Orthorhombic Pd3AlPb2Cl2 from first principles

This crystal was derived from Pd3AlPb2I2 (Imm2; itself made from Pd5AlI2 by substitution) by replacing I by Cl.

Method
The geometry is from rev-vdW-DF2 (Quantum ESPRESSO, 50 Ry cutoff) under symmetry constraints.

Computing times, on virtual CPUs of a shared server
Method | k-points | One run
rev-vdW-DF2 (Quantum ESPRESSO) | 9×9×9 | 3.3 min on 16 CPUs
r2SCAN+rVV10 (VASP) | 9×9×9 | not given
One run is the wall time to compute the 8-atom cell from scratch, at fixed geometry with those k-points, plus any analysis of its bands, orbitals and charges, which differs between methods.

A machine-learned potential finds that this structure, once disturbed, distorts and gains at least 57 meV per atom. The density of states is a broadened average over interpolated bands, and can be 20% or more from the value at the Fermi level itself. A review of the runs doubts the density of states, as the k-mesh, or the interpolation on it, may be too coarse.

Structure
The crystal is orthorhombic (Imm2). Its primitive cell in extended XYZ format, in Å:
8
Lattice="0 -4.5357 0 -3.8836 0 0 1.9418 -2.2678 -10.2887" pbc="T T T"
Al -1.942 -2.268 -0.606
Pd -1.942 -4.536 -8.996
Pd 0 -2.268 -2.212
Pd -1.942 -4.536 -2.031
Cl -1.942 -2.268 -5.59
Cl 0 -4.536 -3.747
Pb 0 -2.268 -7.525
Pb 0 -4.536 -0.158

Properties
Property | rev-vdW-DF2
Formation energy (eV/atom) | −0.377
Volume per atom (Å³) | 22.65
Density of states at E_F (states/eV per atom) | 0.34

It has no band gap in rev-vdW-DF2.